Relaxed structures: CuBC4N4

In CuBC4N4, one B atom in 4 was replaced by Br or Au. All runs used one cell of 40 atoms, in which the atoms and the lattice relaxed.

Br substituting for B in CuBC4N4 (P-43m), 1 in 4, spin-polarized, relaxed in r2SCAN:
{"group": "I-43m", "cell": {"a": 11.238}, "sites": [["B", "6b", 0, 0, 0.5], ["Br", "2a", 0, 0, 0], ["C", "8c", 0.1276, 0.1276, 0.1276], ["C", "24g", 0.0778, 0.0778, 0.5891], ["Cu", "8c", 0.2142, 0.2142, 0.7858], ["N", "8c", 0.1872, 0.1872, 0.1872], ["N", "24g", 0.1259, 0.1259, 0.6659]]}

Br substituting for B in CuBC4N4 (P-43m), 1 in 4, spin-polarized, relaxed in PBEsol:
{"group": "I-43m", "cell": {"a": 11.167}, "sites": [["B", "6b", 0, 0, 0.5], ["Br", "2a", 0, 0, 0], ["C", "8c", 0.125, 0.125, 0.125], ["C", "24g", 0.0782, 0.0782, 0.5893], ["Cu", "8c", 0.2161, 0.2161, 0.7839], ["N", "8c", 0.1854, 0.1854, 0.1854], ["N", "24g", 0.1276, 0.1276, 0.6662]]}

Br substituting for B in CuBC4N4 (P-43m), 1 in 4, spin-polarized, relaxed in r2SCAN+D3(BJ):
{"group": "I-43m", "cell": {"a": 11.204}, "sites": [["B", "6b", 0, 0, 0.5], ["Br", "2a", 0, 0, 0], ["C", "8c", 0.1278, 0.1278, 0.1278], ["C", "24g", 0.0778, 0.0778, 0.5891], ["Cu", "8c", 0.2138, 0.2138, 0.7862], ["N", "8c", 0.1875, 0.1875, 0.1875], ["N", "24g", 0.1258, 0.1258, 0.6664]]}

Au substituting for B in CuBC4N4 (P-43m), 1 in 4, relaxed in r2SCAN:
{"group": "I-42m", "cell": {"a": 11.382, "c": 9.84}, "sites": [["Au", "2b", 0, 0, 0.5], ["B", "2a", 0, 0, 0], ["B", "4c", 0, 0.5, 0], ["C", "8i", 0.0789, 0.0789, 0.0952], ["C", "8i", 0.1213, 0.1213, 0.5395], ["C", "16j", 0.0815, 0.4166, 0.9106], ["Cu", "8i", 0.2416, 0.2416, 0.259], ["N", "8i", 0.1344, 0.1344, 0.1689], ["N", "8i", 0.1787, 0.1787, 0.6102], ["N", "16j", 0.1427, 0.3521, 0.8543]]}

Au substituting for B in CuBC4N4 (P-43m), 1 in 4, relaxed in PBEsol:
{"group": "I-42m", "cell": {"a": 11.314, "c": 9.898}, "sites": [["Au", "2b", 0, 0, 0.5], ["B", "2a", 0, 0, 0], ["B", "4c", 0, 0.5, 0], ["C", "8i", 0.0792, 0.0792, 0.0944], ["C", "8i", 0.1212, 0.1212, 0.5417], ["C", "16j", 0.0823, 0.4165, 0.9115], ["Cu", "8i", 0.2411, 0.2411, 0.2589], ["N", "8i", 0.1357, 0.1357, 0.1676], ["N", "8i", 0.178, 0.178, 0.615], ["N", "16j", 0.1452, 0.3522, 0.855]]}

Au substituting for B in CuBC4N4 (P-43m), 1 in 4, relaxed in r2SCAN+D3(BJ):
{"group": "I-42m", "cell": {"a": 11.378, "c": 9.712}, "sites": [["Au", "2b", 0, 0, 0.5], ["B", "2a", 0, 0, 0], ["B", "4c", 0, 0.5, 0], ["C", "8i", 0.0787, 0.0787, 0.0963], ["C", "8i", 0.1213, 0.1213, 0.5377], ["C", "16j", 0.0811, 0.4164, 0.9098], ["Cu", "8i", 0.242, 0.242, 0.2589], ["N", "8i", 0.1343, 0.1343, 0.1709], ["N", "8i", 0.1795, 0.1795, 0.6074], ["N", "16j", 0.1418, 0.3509, 0.8535]]}
